Relaxed structures: Ta2W3C2N3

Biaxial strain was applied to Ta2W3C2N3 in the (010) plane. Positive strain is tensile. Indices refer to the conventional cell of the ordered crystal (Amm2). The atoms and the rest of the lattice relaxed, so that the only stress is the imposed one.

Ta2W3C2N3 (Amm2), relaxed in r2SCAN (VASP):
{"group": "Amm2", "cell": {"a": 2.853, "b": 2.926, "c": 25.345}, "sites": [["C", "2a", 0, 0, 0.3358], ["C", "2a", 0, 0, 0.5324], ["N", "2a", 0, 0, 0.1342], ["N", "2a", 0, 0, 0.7321], ["N", "2a", 0, 0, 0.9328], ["Ta", "2b", 0.5, 0, 0.5998], ["Ta", "2b", 0.5, 0, 0.8004], ["W", "2b", 0.5, 0, 0.1996], ["W", "2b", 0.5, 0, 0.4004], ["W", "2b", 0.5, 0, 0.9993]]}

Ta2W3C2N3 (Amm2), relaxed in PBEsol (VASP):
{"group": "Amm2", "cell": {"a": 2.84, "b": 2.911, "c": 25.213}, "sites": [["C", "2a", 0, 0, 0.3359], ["C", "2a", 0, 0, 0.5323], ["N", "2a", 0, 0, 0.1342], ["N", "2a", 0, 0, 0.7321], ["N", "2a", 0, 0, 0.9328], ["Ta", "2b", 0.5, 0, 0.5999], ["Ta", "2b", 0.5, 0, 0.8003], ["W", "2b", 0.5, 0, 0.1995], ["W", "2b", 0.5, 0, 0.4005], ["W", "2b", 0.5, 0, 0.9992]]}

Ta2W3C2N3 (Amm2), -1.5% biaxial strain in the (010) plane, relaxed in r2SCAN (VASP):
{"group": "Amm2", "cell": {"a": 2.81, "b": 2.95, "c": 24.965}, "sites": [["C", "2a", 0, 0, 0.3356], ["C", "2a", 0, 0, 0.5323], ["N", "2a", 0, 0, 0.134], ["N", "2a", 0, 0, 0.732], ["N", "2a", 0, 0, 0.9327], ["Ta", "2b", 0.5, 0, 0.6], ["Ta", "2b", 0.5, 0, 0.8004], ["W", "2b", 0.5, 0, 0.1998], ["W", "2b", 0.5, 0, 0.4005], ["W", "2b", 0.5, 0, 0.9994]]}

Ta2W3C2N3 (Amm2), -1.5% biaxial strain in the (010) plane, relaxed in PBEsol (VASP):
{"group": "Amm2", "cell": {"a": 2.797, "b": 2.936, "c": 24.834}, "sites": [["C", "2a", 0, 0, 0.3356], ["C", "2a", 0, 0, 0.5322], ["N", "2a", 0, 0, 0.134], ["N", "2a", 0, 0, 0.732], ["N", "2a", 0, 0, 0.9327], ["Ta", "2b", 0.5, 0, 0.6002], ["Ta", "2b", 0.5, 0, 0.8003], ["W", "2b", 0.5, 0, 0.1998], ["W", "2b", 0.5, 0, 0.4006], ["W", "2b", 0.5, 0, 0.9993]]}

Ta2W3C2N3 (Amm2), -3% biaxial strain in the (010) plane, relaxed in r2SCAN (VASP):
{"group": "Amm2", "cell": {"a": 2.767, "b": 2.979, "c": 24.585}, "sites": [["C", "2a", 0, 0, 0.3353], ["C", "2a", 0, 0, 0.5321], ["N", "2a", 0, 0, 0.1338], ["N", "2a", 0, 0, 0.7318], ["N", "2a", 0, 0, 0.9325], ["Ta", "2b", 0.5, 0, 0.6003], ["Ta", "2b", 0.5, 0, 0.8004], ["W", "2b", 0.5, 0, 0.2001], ["W", "2b", 0.5, 0, 0.4006], ["W", "2b", 0.5, 0, 0.9996]]}

Ta2W3C2N3 (Amm2), -3% biaxial strain in the (010) plane, relaxed in PBEsol (VASP):
{"group": "Amm2", "cell": {"a": 2.755, "b": 2.965, "c": 24.456}, "sites": [["C", "2a", 0, 0, 0.3353], ["C", "2a", 0, 0, 0.532], ["N", "2a", 0, 0, 0.1338], ["N", "2a", 0, 0, 0.7318], ["N", "2a", 0, 0, 0.9325], ["Ta", "2b", 0.5, 0, 0.6005], ["Ta", "2b", 0.5, 0, 0.8004], ["W", "2b", 0.5, 0, 0.2001], ["W", "2b", 0.5, 0, 0.4008], ["W", "2b", 0.5, 0, 0.9996]]}

Ta2W3C2N3 (Amm2), -4.5% biaxial strain in the (010) plane, relaxed in r2SCAN (VASP):
{"group": "Amm2", "cell": {"a": 2.724, "b": 3.015, "c": 24.205}, "sites": [["C", "2a", 0, 0, 0.3349], ["C", "2a", 0, 0, 0.5319], ["N", "2a", 0, 0, 0.1336], ["N", "2a", 0, 0, 0.7316], ["N", "2a", 0, 0, 0.9323], ["Ta", "2b", 0.5, 0, 0.6006], ["Ta", "2b", 0.5, 0, 0.8006], ["W", "2b", 0.5, 0, 0.2004], ["W", "2b", 0.5, 0, 0.4009], ["W", "2b", 0.5, 0, 0]]}

Ta2W3C2N3 (Amm2), -4.5% biaxial strain in the (010) plane, relaxed in PBEsol (VASP):
{"group": "Amm2", "cell": {"a": 2.712, "b": 3.002, "c": 24.078}, "sites": [["C", "2a", 0, 0, 0.3349], ["C", "2a", 0, 0, 0.5317], ["N", "2a", 0, 0, 0.1336], ["N", "2a", 0, 0, 0.7315], ["N", "2a", 0, 0, 0.9322], ["Ta", "2b", 0.5, 0, 0.6007], ["Ta", "2b", 0.5, 0, 0.8006], ["W", "2b", 0.5, 0, 0.2004], ["W", "2b", 0.5, 0, 0.4011], ["W", "2b", 0.5, 0, 0.9999]]}

Ta2W3C2N3 (Amm2), -4.5% biaxial strain in the (010) plane, other dimensions held, relaxed in r2SCAN (VASP):
{"group": "Amm2", "cell": {"a": 2.724, "b": 2.926, "c": 24.205}, "sites": [["C", "2a", 0, 0, 0.3352], ["C", "2a", 0, 0, 0.5321], ["N", "2a", 0, 0, 0.1338], ["N", "2a", 0, 0, 0.7318], ["N", "2a", 0, 0, 0.9325], ["Ta", "2b", 0.5, 0, 0.6004], ["Ta", "2b", 0.5, 0, 0.8004], ["W", "2b", 0.5, 0, 0.2001], ["W", "2b", 0.5, 0, 0.4008], ["W", "2b", 0.5, 0, 0.9997]]}

Ta2W3C2N3 (Amm2), -4.5% biaxial strain in the (010) plane, other dimensions held, relaxed in PBEsol (VASP):
{"group": "Amm2", "cell": {"a": 2.712, "b": 2.911, "c": 24.078}, "sites": [["C", "2a", 0, 0, 0.3352], ["C", "2a", 0, 0, 0.532], ["N", "2a", 0, 0, 0.1337], ["N", "2a", 0, 0, 0.7317], ["N", "2a", 0, 0, 0.9324], ["Ta", "2b", 0.5, 0, 0.6006], ["Ta", "2b", 0.5, 0, 0.8004], ["W", "2b", 0.5, 0, 0.2001], ["W", "2b", 0.5, 0, 0.4009], ["W", "2b", 0.5, 0, 0.9996]]}
